Relaxed structures: SrCuAs

In SrCuAs, a fraction x of the Sr atoms was replaced by Ba. Every composition used one cell of 9 atoms with 3 of these sites, and the atoms and the lattice relaxed.

SrCuAs (P-6m2), relaxed in PBEsol (our DFT code):
{"group": "P-6m2", "cell": {"a": 4.166, "c": 4.348}, "sites": [["As", "1f", "2/3", "1/3", 0.5], ["Cu", "1d", "1/3", "2/3", 0.5], ["Sr", "1a", 0, 0, 0]]}

SrCuAs (P-6m2), relaxed in MS-B86bl (VASP):
{"group": "P-6m2", "cell": {"a": 4.227, "c": 4.446}, "sites": [["As", "1f", "2/3", "1/3", 0.5], ["Cu", "1d", "1/3", "2/3", 0.5], ["Sr", "1a", 0, 0, 0]]}

SrCuAs (P-6m2), relaxed in HSE06 (our DFT code):
{"group": "P-6m2", "cell": {"a": 4.246, "c": 4.368}, "sites": [["As", "1f", "2/3", "1/3", 0.5], ["Cu", "1d", "1/3", "2/3", 0.5], ["Sr", "1a", 0, 0, 0]]}

BaSr2Cu3As3 (R32), relaxed in PBEsol (our DFT code):
{"group": "R32", "cell": {"a": 7.28, "c": 13.3}, "sites": [["As", "9e", 0, 0.6695, 0.5], ["Ba", "3a", 0, 0, 0], ["Cu", "9e", 0, 0.3327, 0.5], ["Sr", "6c", 0, 0, 0.3328]]}

BaSr2Cu3As3 (R32), relaxed in MS-B86bl (VASP):
{"group": "R32", "cell": {"a": 7.383, "c": 13.582}, "sites": [["As", "9e", 0, 0.6695, 0.5], ["Ba", "3a", 0, 0, 0], ["Cu", "9e", 0, 0.3329, 0.5], ["Sr", "6c", 0, 0, 0.3329]]}

BaSr2Cu3As3 (R32), relaxed in HSE06 (our DFT code):
{"group": "R32", "cell": {"a": 7.418, "c": 13.383}, "sites": [["As", "9e", 0, 0.6695, 0.5], ["Ba", "3a", 0, 0, 0], ["Cu", "9e", 0, 0.3322, 0.5], ["Sr", "6c", 0, 0, 0.3329]]}

Ba2SrCu3As3 (R32), relaxed in PBEsol (our DFT code):
{"group": "R32", "cell": {"a": 7.333, "c": 13.546}, "sites": [["As", "9e", 0, 0.6644, 0.5], ["Ba", "6c", 0, 0, 0.334], ["Cu", "9e", 0, 0.3344, 0.5], ["Sr", "3a", 0, 0, 0]]}

Ba2SrCu3As3 (R32), relaxed in HSE06 (our DFT code):
{"group": "R32", "cell": {"a": 7.474, "c": 13.651}, "sites": [["As", "9e", 0, 0.6643, 0.5], ["Ba", "6c", 0, 0, 0.334], ["Cu", "9e", 0, 0.3349, 0.5], ["Sr", "3a", 0, 0, 0]]}

BaCuAs (P-6m2), relaxed in r2SCAN (our DFT code):
{"group": "P-6m2", "cell": {"a": 4.312, "c": 4.66}, "sites": [["As", "1f", "2/3", "1/3", 0.5], ["Ba", "1a", 0, 0, 0], ["Cu", "1d", "1/3", "2/3", 0.5]]}

BaCuAs (P-6m2), relaxed in MS-B86bl (VASP):
{"group": "P-6m2", "cell": {"a": 4.319, "c": 4.681}, "sites": [["As", "1f", "2/3", "1/3", 0.5], ["Ba", "1a", 0, 0, 0], ["Cu", "1d", "1/3", "2/3", 0.5]]}

BaCuAs (P-6m2), relaxed in HSE06 (our DFT code):
{"group": "P-6m2", "cell": {"a": 4.345, "c": 4.633}, "sites": [["As", "1f", "2/3", "1/3", 0.5], ["Ba", "1a", 0, 0, 0], ["Cu", "1d", "1/3", "2/3", 0.5]]}
